Relaxed structures: K4Ta3NbO12

In K4Ta3NbO12, one K atom in 8 (site 1 of 2) was replaced by Ca or Sr. All runs used one cell of 40 atoms, in which the atoms and the lattice relaxed.

K4Ta3NbO12 (R-3m), relaxed in r2SCAN:
{"group": "R-3m", "cell": {"a": 5.645, "c": 27.655}, "sites": [["K", "6c", 0, 0, 0.1252], ["K", "6c", 0, 0, 0.3752], ["Nb", "3b", 0, 0, 0.5], ["O", "18h", 0.0001, 0.5001, 0.625], ["O", "18h", 0.0004, 0.5002, 0.8751], ["Ta", "3a", 0, 0, 0], ["Ta", "6c", 0, 0, 0.2501]]}

K4Ta3NbO12 (R-3m), relaxed in PBEsol:
{"group": "R-3m", "cell": {"a": 5.637, "c": 27.612}, "sites": [["K", "6c", 0, 0, 0.1252], ["K", "6c", 0, 0, 0.3752], ["Nb", "3b", 0, 0, 0.5], ["O", "18h", 0.0001, 0.5, 0.625], ["O", "18h", 0.0001, 0.5001, 0.875], ["Ta", "3a", 0, 0, 0], ["Ta", "6c", 0, 0, 0.2501]]}

K4Ta3NbO12 (R-3m), relaxed in r2SCAN+rVV10+SOC:
{"group": "R-3m", "cell": {"a": 5.631, "c": 27.585}, "sites": [["K", "6c", 0, 0, 0.1252], ["K", "6c", 0, 0, 0.3752], ["Nb", "3b", 0, 0, 0.5], ["O", "18h", 0.0001, 0.5001, 0.625], ["O", "18h", 0.0004, 0.5002, 0.8751], ["Ta", "3a", 0, 0, 0], ["Ta", "6c", 0, 0, 0.2501]]}

K4Ta3NbO12 (R-3m), relaxed in HSE06:
{"group": "R-3m", "cell": {"a": 5.635, "c": 27.613}, "sites": [["K", "6c", 0, 0, 0.1252], ["K", "6c", 0, 0, 0.3752], ["Nb", "3b", 0, 0, 0.5], ["O", "18h", 0, 0.5, 0.625], ["O", "18h", 0.0003, 0.5001, 0.125], ["Ta", "3a", 0, 0, 0], ["Ta", "6c", 0, 0, 0.25]]}

Ca substituting for K (site 1 of 2) in K4Ta3NbO12 (R-3m), 1 in 8, relaxed in r2SCAN:
40
Lattice="-5.6471 0 0 2.8236 -4.8905 0 0 3.2604 18.43" pbc="T T T"
K -2.824 -1.63 1.143
O -1.445 -4.095 1.236
O 1.445 -4.095 1.236
O 0 -1.592 1.236
Ta 0 -3.26 2.282
O -1.408 -2.448 3.455
O 1.408 -2.448 3.455
O -2.824 0.004 3.455
Ca 0 0 3.451
Nb -2.824 -1.63 4.635
O -2.824 -3.3 5.681
O -4.269 -0.795 5.681
O -1.378 -0.795 5.681
K 0 -3.26 5.769
Ta 0 0 6.957
O 0 -1.63 8.029
O -4.235 0.815 8.029
O -1.412 0.815 8.029
K -2.824 -1.63 8.067
Ta -2.824 1.63 9.246
O -1.41 -2.447 10.344
O 1.41 -2.447 10.344
O -2.824 0.003 10.344
K 0 0 10.381
Ta -2.824 -1.63 11.533
O -1.416 -0.818 12.663
O 1.416 -0.818 12.663
K -2.824 1.63 12.675
O 0 1.635 12.663
Nb 0 0 13.811
K -2.824 -1.63 14.961
O 0 -1.637 14.996
O -4.23 0.818 14.996
O -1.417 0.818 14.996
Ta -2.824 1.63 16.093
O -2.824 -0.002 17.316
K 0 0 17.267
O -4.237 2.446 17.316
O -1.41 2.446 17.316
Ta -2.824 -1.63 18.383

Ca substituting for K (site 1 of 2) in K4Ta3NbO12 (R-3m), 1 in 8, relaxed in PBEsol:
40
Lattice="-5.637 0 0 2.8185 -4.8818 0 0 3.2545 18.3935" pbc="T T T"
K -2.818 -1.627 1.139
O -1.444 -4.088 1.234
O 1.444 -4.088 1.234
O 0 -1.588 1.234
Ta 0 -3.255 2.28
O -1.407 -2.442 3.449
O 1.407 -2.442 3.449
O -2.818 0.003 3.449
Ca 0 0 3.448
Nb -2.818 -1.627 4.622
O -2.818 -3.294 5.668
O -4.262 -0.794 5.668
O -1.375 -0.794 5.668
K 0 -3.255 5.759
Ta 0 0 6.937
O 0 -1.629 8.014
O -4.226 0.815 8.014
O -1.411 0.815 8.014
K -2.818 -1.627 8.053
Ta -2.818 1.627 9.223
O -1.408 -2.441 10.326
O 1.408 -2.441 10.326
O -2.818 0.001 10.326
K 0 0 10.361
Ta -2.818 -1.627 11.508
O -1.412 -0.815 12.641
O 1.412 -0.815 12.641
O 0 1.63 12.641
K -2.818 1.627 12.65
Nb 0 0 13.784
K -2.818 -1.627 14.93
O 0 -1.631 14.964
O -4.225 0.815 14.964
O -1.412 0.815 14.964
Ta -2.818 1.627 16.064
K 0 0 17.227
O -2.818 0 17.28
O -4.227 2.441 17.28
O -1.41 2.441 17.28
Ta -2.818 -1.627 18.352

Ca substituting for K (site 1 of 2) in K4Ta3NbO12 (R-3m), 1 in 8, relaxed in r2SCAN+rVV10+SOC:
40
Lattice="-5.6328 0 0 2.8164 -4.8782 0 0 3.2521 18.3802" pbc="T T T"
K -2.816 -1.626 1.14
O -1.442 -4.085 1.232
O 1.442 -4.085 1.232
O 0 -1.587 1.232
Ta 0 -3.252 2.275
O -1.404 -2.441 3.445
O 1.404 -2.441 3.445
O -2.816 0.005 3.445
Ca 0 0 3.444
Nb -2.816 -1.626 4.622
O -2.816 -3.293 5.666
O -4.26 -0.793 5.666
O -1.373 -0.793 5.666
K 0 -3.252 5.754
Ta 0 0 6.937
K -2.816 -1.626 8.044
O 0 -1.628 8.008
O -4.223 0.814 8.008
O -1.41 0.814 8.008
Ta -2.816 1.626 9.219
O -1.407 -2.44 10.317
O 1.407 -2.44 10.317
O -2.816 0.001 10.317
K 0 0 10.352
Ta -2.816 -1.626 11.499
O -1.412 -0.815 12.629
O 1.412 -0.815 12.629
K -2.816 1.626 12.64
O 0 1.631 12.629
Nb 0 0 13.774
K -2.816 -1.626 14.921
O 0 -1.631 14.956
O -4.22 0.816 14.956
O -1.413 0.816 14.956
Ta -2.816 1.626 16.052
K 0 0 17.221
O -2.816 0 17.269
O -4.225 2.439 17.269
O -1.408 2.439 17.269
Ta -2.816 -1.626 18.335

Sr substituting for K (site 1 of 2) in K4Ta3NbO12 (R-3m), 1 in 8, relaxed in r2SCAN:
40
Lattice="-5.6532 0 0 2.8266 -4.8959 0 0 3.2639 18.4677" pbc="T T T"
K -2.827 -1.632 1.134
O -1.437 -4.094 1.21
O 1.437 -4.094 1.21
O 0 -1.604 1.21
Ta 0 -3.264 2.271
O -1.409 -2.45 3.461
O 1.409 -2.45 3.461
O -2.827 0.005 3.461
Sr 0 0 3.464
Nb -2.827 -1.632 4.659
O -2.827 -3.293 5.72
O -4.265 -0.801 5.72
O -1.388 -0.801 5.72
K 0 -3.264 5.791
Ta 0 0 6.991
K -2.827 -1.632 8.093
O 0 -1.632 8.061
O -4.24 0.816 8.061
O -1.413 0.816 8.061
Ta -2.827 1.632 9.276
O -1.411 -2.449 10.373
O 1.411 -2.449 10.373
O -2.827 0.003 10.373
K 0 0 10.41
Ta -2.827 -1.632 11.56
O -1.418 -0.818 12.689
O 1.418 -0.818 12.689
K -2.827 1.632 12.701
O 0 1.637 12.689
Nb 0 0 13.837
K -2.827 -1.632 14.984
O 0 -1.639 15.019
O -4.234 0.819 15.019
O -1.419 0.819 15.019
Ta -2.827 1.632 16.117
O -2.827 -0.002 17.336
K 0 0 17.293
O -4.242 2.449 17.336
O -1.411 2.449 17.336
Ta -2.827 -1.632 18.402

Sr substituting for K (site 1 of 2) in K4Ta3NbO12 (R-3m), 1 in 8, relaxed in PBEsol:
40
Lattice="-5.6423 0 0 2.8211 -4.8864 0 0 3.2576 18.4291" pbc="T T T"
K -2.821 -1.629 1.131
O -1.436 -4.087 1.209
O 1.436 -4.087 1.209
O 0 -1.599 1.209
Ta 0 -3.258 2.271
O -1.408 -2.445 3.455
O 1.408 -2.445 3.455
O -2.821 0.003 3.455
Sr 0 0 3.458
Nb -2.821 -1.629 4.644
O -2.821 -3.287 5.705
O -4.257 -0.8 5.705
O -1.385 -0.8 5.705
K 0 -3.258 5.78
Ta 0 0 6.969
O 0 -1.63 8.043
O -4.231 0.815 8.043
O -1.412 0.815 8.043
K -2.821 -1.629 8.077
Ta -2.821 1.629 9.251
O -1.409 -2.444 10.353
O 1.409 -2.444 10.353
O -2.821 0.001 10.353
K 0 0 10.388
Ta -2.821 -1.629 11.533
O -1.413 -0.816 12.666
O 1.413 -0.816 12.666
K -2.821 1.629 12.675
O 0 1.631 12.666
Nb 0 0 13.809
K -2.821 -1.629 14.952
O 0 -1.632 14.986
O -4.229 0.816 14.986
O -1.414 0.816 14.986
Ta -2.821 1.629 16.086
O -2.821 0 17.299
K 0 0 17.253
O -4.232 2.443 17.299
O -1.41 2.443 17.299
Ta -2.821 -1.629 18.37

Sr substituting for K (site 1 of 2) in K4Ta3NbO12 (R-3m), 1 in 8, relaxed in r2SCAN+rVV10+SOC:
40
Lattice="-5.6386 0 0 2.8193 -4.8832 0 0 3.2555 18.4179" pbc="T T T"
K -2.819 -1.628 1.131
O -1.435 -4.084 1.206
O 1.435 -4.084 1.206
O 0 -1.599 1.206
Ta 0 -3.255 2.265
O -1.405 -2.444 3.451
O 1.405 -2.444 3.451
O -2.819 0.005 3.451
Sr 0 0 3.455
Nb -2.819 -1.628 4.645
O -2.819 -3.286 5.705
O -4.255 -0.799 5.705
O -1.383 -0.799 5.705
K 0 -3.255 5.776
Ta 0 0 6.97
O 0 -1.629 8.04
O -4.228 0.814 8.04
O -1.411 0.814 8.04
K -2.819 -1.628 8.07
Ta -2.819 1.628 9.248
O -1.408 -2.442 10.346
O 1.408 -2.442 10.346
O -2.819 0.002 10.346
K 0 0 10.381
Ta -2.819 -1.628 11.526
O -1.414 -0.816 12.655
O 1.414 -0.816 12.655
K -2.819 1.628 12.667
O 0 1.632 12.655
Nb 0 0 13.8
K -2.819 -1.628 14.944
O 0 -1.633 14.979
O -4.224 0.817 14.979
O -1.414 0.817 14.979
Ta -2.819 1.628 16.076
K 0 0 17.247
O -2.819 -0.001 17.289
O -4.23 2.442 17.289
O -1.409 2.442 17.289
Ta -2.819 -1.628 18.354

Sr substituting for K (site 1 of 2) in K4Ta3NbO12 (R-3m), 1 in 8, relaxed in HSE06:
40
Lattice="-5.6451 0 0 2.8225 -4.8888 0 0 3.2592 18.433" pbc="T T T"
K -2.823 -1.63 1.13
O -1.434 -4.087 1.211
O 1.434 -4.087 1.211
O 0 -1.604 1.211
Ta 0 -3.259 2.268
O -1.41 -2.445 3.457
O 1.41 -2.445 3.457
O -2.823 0.001 3.457
Sr 0 0 3.457
Nb -2.823 -1.63 4.651
O -2.823 -3.283 5.702
O -4.255 -0.803 5.702
O -1.39 -0.803 5.702
K 0 -3.259 5.781
Ta 0 0 6.983
O 0 -1.626 8.042
O -4.237 0.813 8.042
O -1.409 0.813 8.042
K -2.823 -1.63 8.084
Ta -2.823 1.63 9.268
O -1.407 -2.447 10.354
O 1.407 -2.447 10.354
O -2.823 0.005 10.354
K 0 0 10.398
Ta -2.823 -1.63 11.549
O -1.414 -0.817 12.668
O 1.414 -0.817 12.668
K -2.823 1.63 12.68
O 0 1.633 12.668
Nb 0 0 13.812
K -2.823 -1.63 14.955
O 0 -1.636 14.986
O -4.228 0.818 14.986
O -1.417 0.818 14.986
Ta -2.823 1.63 16.079
O -2.823 -0.005 17.302
K 0 0 17.254
O -4.238 2.447 17.302
O -1.407 2.447 17.302
Ta -2.823 -1.63 18.363
